Relaxed structures: In2AlN3

A uniaxial stress strained In2AlN3 along [0001]. Positive strain is tensile. Indices refer to the conventional cell of the ordered crystal (P3m1). The atoms and the rest of the lattice relaxed, so that the only stress is the imposed one.

In2AlN3 (P3m1), relaxed in LAK (VASP):
{"group": "P3m1", "cell": {"a": 3.425, "c": 16.834}, "sites": [["Al", "1a", 0, 0, 0.3361], ["Al", "1a", 0, 0, 0.6582], ["In", "1a", 0, 0, 0.9994], ["In", "1c", "2/3", "1/3", 0.1772], ["In", "1c", "2/3", "1/3", 0.4992], ["In", "1c", "2/3", "1/3", 0.8215], ["N", "1a", 0, 0, 0.2252], ["N", "1a", 0, 0, 0.5474], ["N", "1a", 0, 0, 0.8701], ["N", "1c", "2/3", "1/3", 0.0479], ["N", "1c", "2/3", "1/3", 0.3679], ["N", "1c", "2/3", "1/3", 0.69]]}

In2AlN3 (P3m1), relaxed in LDA (CP2K):
{"group": "P3m1", "cell": {"a": 3.364, "c": 16.589}, "sites": [["Al", "1a", 0, 0, 0.3365], ["Al", "1a", 0, 0, 0.6592], ["In", "1a", 0, 0, 0.999], ["In", "1c", "2/3", "1/3", 0.1763], ["In", "1c", "2/3", "1/3", 0.4986], ["In", "1c", "2/3", "1/3", 0.8213], ["N", "1a", 0, 0, 0.2249], ["N", "1a", 0, 0, 0.5475], ["N", "1a", 0, 0, 0.8704], ["N", "1c", "2/3", "1/3", 0.0478], ["N", "1c", "2/3", "1/3", 0.3679], ["N", "1c", "2/3", "1/3", 0.6905]]}

In2AlN3 (P3m1), +0.5% uniaxial strain along [0001], relaxed in r2SCAN (VASP):
{"group": "P3m1", "cell": {"a": 3.385, "c": 16.783}, "sites": [["Al", "1a", 0, 0, 0.3361], ["Al", "1a", 0, 0, 0.6588], ["In", "1a", 0, 0, 0.999], ["In", "1c", "2/3", "1/3", 0.1764], ["In", "1c", "2/3", "1/3", 0.4987], ["In", "1c", "2/3", "1/3", 0.8213], ["N", "1a", 0, 0, 0.225], ["N", "1a", 0, 0, 0.5477], ["N", "1a", 0, 0, 0.8705], ["N", "1c", "2/3", "1/3", 0.0479], ["N", "1c", "2/3", "1/3", 0.368], ["N", "1c", "2/3", "1/3", 0.6905]]}

In2AlN3 (P3m1), +0.5% uniaxial strain along [0001], relaxed in PBEsol (GPAW):
{"group": "P3m1", "cell": {"a": 3.379, "c": 16.72}, "sites": [["Al", "1a", 0, 0, 0.3364], ["Al", "1a", 0, 0, 0.6595], ["In", "1a", 0, 0, 0.999], ["In", "1c", "2/3", "1/3", 0.1758], ["In", "1c", "2/3", "1/3", 0.4986], ["In", "1c", "2/3", "1/3", 0.8218], ["N", "1a", 0, 0, 0.2241], ["N", "1a", 0, 0, 0.5472], ["N", "1a", 0, 0, 0.8706], ["N", "1c", "2/3", "1/3", 0.0475], ["N", "1c", "2/3", "1/3", 0.3682], ["N", "1c", "2/3", "1/3", 0.6912]]}

In2AlN3 (P3m1), +0.5% uniaxial strain along [0001], relaxed in LAK (VASP):
{"group": "P3m1", "cell": {"a": 3.42, "c": 16.915}, "sites": [["Al", "1a", 0, 0, 0.336], ["Al", "1a", 0, 0, 0.6581], ["In", "1a", 0, 0, 0.9991], ["In", "1c", "2/3", "1/3", 0.1771], ["In", "1c", "2/3", "1/3", 0.499], ["In", "1c", "2/3", "1/3", 0.8211], ["N", "1a", 0, 0, 0.2255], ["N", "1a", 0, 0, 0.5476], ["N", "1a", 0, 0, 0.8702], ["N", "1c", "2/3", "1/3", 0.0481], ["N", "1c", "2/3", "1/3", 0.3681], ["N", "1c", "2/3", "1/3", 0.6901]]}

In2AlN3 (P3m1), +0.5% uniaxial strain along [0001], relaxed in LDA (CP2K):
{"group": "P3m1", "cell": {"a": 3.359, "c": 16.678}, "sites": [["Al", "1a", 0, 0, 0.3364], ["Al", "1a", 0, 0, 0.659], ["In", "1a", 0, 0, 0.9988], ["In", "1c", "2/3", "1/3", 0.1761], ["In", "1c", "2/3", "1/3", 0.4984], ["In", "1c", "2/3", "1/3", 0.8211], ["N", "1a", 0, 0, 0.2251], ["N", "1a", 0, 0, 0.5478], ["N", "1a", 0, 0, 0.8706], ["N", "1c", "2/3", "1/3", 0.048], ["N", "1c", "2/3", "1/3", 0.3681], ["N", "1c", "2/3", "1/3", 0.6907]]}

In2AlN3 (P3m1), +1% uniaxial strain along [0001], relaxed in r2SCAN (VASP):
{"group": "P3m1", "cell": {"a": 3.381, "c": 16.867}, "sites": [["Al", "1a", 0, 0, 0.336], ["Al", "1a", 0, 0, 0.6586], ["In", "1a", 0, 0, 0.9988], ["In", "1c", "2/3", "1/3", 0.1762], ["In", "1c", "2/3", "1/3", 0.4985], ["In", "1c", "2/3", "1/3", 0.8211], ["N", "1a", 0, 0, 0.2252], ["N", "1a", 0, 0, 0.5479], ["N", "1a", 0, 0, 0.8707], ["N", "1c", "2/3", "1/3", 0.0481], ["N", "1c", "2/3", "1/3", 0.3681], ["N", "1c", "2/3", "1/3", 0.6906]]}

In2AlN3 (P3m1), +1% uniaxial strain along [0001], relaxed in PBEsol (GPAW):
{"group": "P3m1", "cell": {"a": 3.374, "c": 16.803}, "sites": [["Al", "1a", 0, 0, 0.3362], ["Al", "1a", 0, 0, 0.6594], ["In", "1a", 0, 0, 0.9988], ["In", "1c", "2/3", "1/3", 0.1756], ["In", "1c", "2/3", "1/3", 0.4984], ["In", "1c", "2/3", "1/3", 0.8216], ["N", "1a", 0, 0, 0.2243], ["N", "1a", 0, 0, 0.5475], ["N", "1a", 0, 0, 0.8708], ["N", "1c", "2/3", "1/3", 0.0477], ["N", "1c", "2/3", "1/3", 0.3684], ["N", "1c", "2/3", "1/3", 0.6914]]}

In2AlN3 (P3m1), +1% uniaxial strain along [0001], relaxed in LAK (VASP):
{"group": "P3m1", "cell": {"a": 3.416, "c": 16.999}, "sites": [["Al", "1a", 0, 0, 0.336], ["Al", "1a", 0, 0, 0.6579], ["In", "1a", 0, 0, 0.9989], ["In", "1c", "2/3", "1/3", 0.177], ["In", "1c", "2/3", "1/3", 0.4988], ["In", "1c", "2/3", "1/3", 0.8207], ["N", "1a", 0, 0, 0.2258], ["N", "1a", 0, 0, 0.5478], ["N", "1a", 0, 0, 0.8703], ["N", "1c", "2/3", "1/3", 0.0484], ["N", "1c", "2/3", "1/3", 0.3682], ["N", "1c", "2/3", "1/3", 0.6901]]}

In2AlN3 (P3m1), +1% uniaxial strain along [0001], relaxed in LDA (CP2K):
{"group": "P3m1", "cell": {"a": 3.354, "c": 16.761}, "sites": [["Al", "1a", 0, 0, 0.3362], ["Al", "1a", 0, 0, 0.6589], ["In", "1a", 0, 0, 0.9986], ["In", "1c", "2/3", "1/3", 0.1759], ["In", "1c", "2/3", "1/3", 0.4982], ["In", "1c", "2/3", "1/3", 0.8208], ["N", "1a", 0, 0, 0.2253], ["N", "1a", 0, 0, 0.548], ["N", "1a", 0, 0, 0.8708], ["N", "1c", "2/3", "1/3", 0.0482], ["N", "1c", "2/3", "1/3", 0.3683], ["N", "1c", "2/3", "1/3", 0.6908]]}

In2AlN3 (P3m1), +1.5% uniaxial strain along [0001], relaxed in r2SCAN (VASP):
{"group": "P3m1", "cell": {"a": 3.376, "c": 16.95}, "sites": [["Al", "1a", 0, 0, 0.3359], ["Al", "1a", 0, 0, 0.6585], ["In", "1a", 0, 0, 0.9986], ["In", "1c", "2/3", "1/3", 0.176], ["In", "1c", "2/3", "1/3", 0.4983], ["In", "1c", "2/3", "1/3", 0.821], ["N", "1a", 0, 0, 0.2254], ["N", "1a", 0, 0, 0.5481], ["N", "1a", 0, 0, 0.8709], ["N", "1c", "2/3", "1/3", 0.0483], ["N", "1c", "2/3", "1/3", 0.3683], ["N", "1c", "2/3", "1/3", 0.6908]]}

In2AlN3 (P3m1), +1.5% uniaxial strain along [0001], relaxed in PBEsol (GPAW):
{"group": "P3m1", "cell": {"a": 3.37, "c": 16.886}, "sites": [["Al", "1a", 0, 0, 0.3361], ["Al", "1a", 0, 0, 0.6592], ["In", "1a", 0, 0, 0.9986], ["In", "1c", "2/3", "1/3", 0.1754], ["In", "1c", "2/3", "1/3", 0.4982], ["In", "1c", "2/3", "1/3", 0.8214], ["N", "1a", 0, 0, 0.2245], ["N", "1a", 0, 0, 0.5476], ["N", "1a", 0, 0, 0.871], ["N", "1c", "2/3", "1/3", 0.0479], ["N", "1c", "2/3", "1/3", 0.3685], ["N", "1c", "2/3", "1/3", 0.6915]]}

In2AlN3 (P3m1), +1.5% uniaxial strain along [0001], relaxed in LAK (VASP):
{"group": "P3m1", "cell": {"a": 3.412, "c": 17.083}, "sites": [["Al", "1a", 0, 0, 0.3359], ["Al", "1a", 0, 0, 0.6577], ["In", "1a", 0, 0, 0.9988], ["In", "1c", "2/3", "1/3", 0.1769], ["In", "1c", "2/3", "1/3", 0.4987], ["In", "1c", "2/3", "1/3", 0.8205], ["N", "1a", 0, 0, 0.226], ["N", "1a", 0, 0, 0.548], ["N", "1a", 0, 0, 0.8705], ["N", "1c", "2/3", "1/3", 0.0486], ["N", "1c", "2/3", "1/3", 0.3684], ["N", "1c", "2/3", "1/3", 0.6901]]}

In2AlN3 (P3m1), +1.5% uniaxial strain along [0001], relaxed in LDA (CP2K):
{"group": "P3m1", "cell": {"a": 3.35, "c": 16.844}, "sites": [["Al", "1a", 0, 0, 0.3361], ["Al", "1a", 0, 0, 0.6588], ["In", "1a", 0, 0, 0.9984], ["In", "1c", "2/3", "1/3", 0.1757], ["In", "1c", "2/3", "1/3", 0.498], ["In", "1c", "2/3", "1/3", 0.8207], ["N", "1a", 0, 0, 0.2255], ["N", "1a", 0, 0, 0.5482], ["N", "1a", 0, 0, 0.871], ["N", "1c", "2/3", "1/3", 0.0483], ["N", "1c", "2/3", "1/3", 0.3685], ["N", "1c", "2/3", "1/3", 0.691]]}

In2AlN3 (P3m1), +1.5% uniaxial strain along [0001], other dimensions held, relaxed in r2SCAN (VASP):
{"group": "P3m1", "cell": {"a": 3.389, "c": 16.95}, "sites": [["Al", "1a", 0, 0, 0.3359], ["Al", "1a", 0, 0, 0.6585], ["In", "1a", 0, 0, 0.9988], ["In", "1c", "2/3", "1/3", 0.1761], ["In", "1c", "2/3", "1/3", 0.4985], ["In", "1c", "2/3", "1/3", 0.8212], ["N", "1a", 0, 0, 0.2252], ["N", "1a", 0, 0, 0.5479], ["N", "1a", 0, 0, 0.8708], ["N", "1c", "2/3", "1/3", 0.0481], ["N", "1c", "2/3", "1/3", 0.3682], ["N", "1c", "2/3", "1/3", 0.6907]]}

In2AlN3 (P3m1), +1.5% uniaxial strain along [0001], other dimensions held, relaxed in PBEsol (GPAW):
{"group": "P3m1", "cell": {"a": 3.384, "c": 16.886}, "sites": [["Al", "1a", 0, 0, 0.3361], ["Al", "1a", 0, 0, 0.6592], ["In", "1a", 0, 0, 0.9988], ["In", "1c", "2/3", "1/3", 0.1756], ["In", "1c", "2/3", "1/3", 0.4984], ["In", "1c", "2/3", "1/3", 0.8216], ["N", "1a", 0, 0, 0.2243], ["N", "1a", 0, 0, 0.5475], ["N", "1a", 0, 0, 0.8709], ["N", "1c", "2/3", "1/3", 0.0477], ["N", "1c", "2/3", "1/3", 0.3684], ["N", "1c", "2/3", "1/3", 0.6915]]}

In2AlN3 (P3m1), +1.5% uniaxial strain along [0001], other dimensions held, relaxed in LAK (VASP):
{"group": "P3m1", "cell": {"a": 3.425, "c": 17.083}, "sites": [["Al", "1a", 0, 0, 0.3358], ["Al", "1a", 0, 0, 0.6578], ["In", "1a", 0, 0, 0.9989], ["In", "1c", "2/3", "1/3", 0.177], ["In", "1c", "2/3", "1/3", 0.4988], ["In", "1c", "2/3", "1/3", 0.8207], ["N", "1a", 0, 0, 0.2259], ["N", "1a", 0, 0, 0.5478], ["N", "1a", 0, 0, 0.8703], ["N", "1c", "2/3", "1/3", 0.0484], ["N", "1c", "2/3", "1/3", 0.3683], ["N", "1c", "2/3", "1/3", 0.6901]]}

In2AlN3 (P3m1), +1.5% uniaxial strain along [0001], other dimensions held, relaxed in LDA (CP2K):
{"group": "P3m1", "cell": {"a": 3.363, "c": 16.844}, "sites": [["Al", "1a", 0, 0, 0.3361], ["Al", "1a", 0, 0, 0.6588], ["In", "1a", 0, 0, 0.9986], ["In", "1c", "2/3", "1/3", 0.1758], ["In", "1c", "2/3", "1/3", 0.4982], ["In", "1c", "2/3", "1/3", 0.8209], ["N", "1a", 0, 0, 0.2253], ["N", "1a", 0, 0, 0.548], ["N", "1a", 0, 0, 0.8708], ["N", "1c", "2/3", "1/3", 0.0482], ["N", "1c", "2/3", "1/3", 0.3684], ["N", "1c", "2/3", "1/3", 0.6909]]}
